Relaxed structures: BNbO4

In BNbO4, a fraction x of the Nb atoms was replaced by Ta. Every composition used one cell of 12 atoms with 2 of these sites, and the atoms and the lattice relaxed.

BNbO4 (I41/amd), relaxed in r2SCAN (VASP):
{"group": "I4_1/amd", "origin": 2, "cell": {"a": 6.283, "c": 5.513}, "sites": [["B", "4a", 0, 0.25, 0.875], ["Nb", "4b", 0, 0.25, 0.375], ["O", "16h", 0, 0.0727, 0.7007]]}

B2TaNbO8 (I-4m2), relaxed in PBE (VASP):
{"group": "I-4m2", "cell": {"a": 6.281, "c": 5.519}, "sites": [["B", "2b", 0, 0, 0.5], ["B", "2d", 0, 0.5, 0.75], ["Nb", "2c", 0, 0.5, 0.25], ["O", "8i", 0, 0.1779, 0.324], ["O", "8i", 0, 0.3221, 0.9257], ["Ta", "2a", 0, 0, 0]]}

B2TaNbO8 (I-4m2), relaxed in r2SCAN (VASP):
{"group": "I-4m2", "cell": {"a": 6.255, "c": 5.505}, "sites": [["B", "2b", 0, 0, 0.5], ["B", "2d", 0, 0.5, 0.75], ["Nb", "2c", 0, 0.5, 0.25], ["O", "8i", 0, 0.1769, 0.3241], ["O", "8i", 0, 0.3211, 0.9238], ["Ta", "2a", 0, 0, 0]]}

BTaO4 (I41/amd), relaxed in PBE (VASP):
{"group": "I4_1/amd", "origin": 2, "cell": {"a": 6.28, "c": 5.526}, "sites": [["B", "4a", 0, 0.25, 0.875], ["O", "16h", 0, 0.0721, 0.6991], ["Ta", "4b", 0, 0.25, 0.375]]}
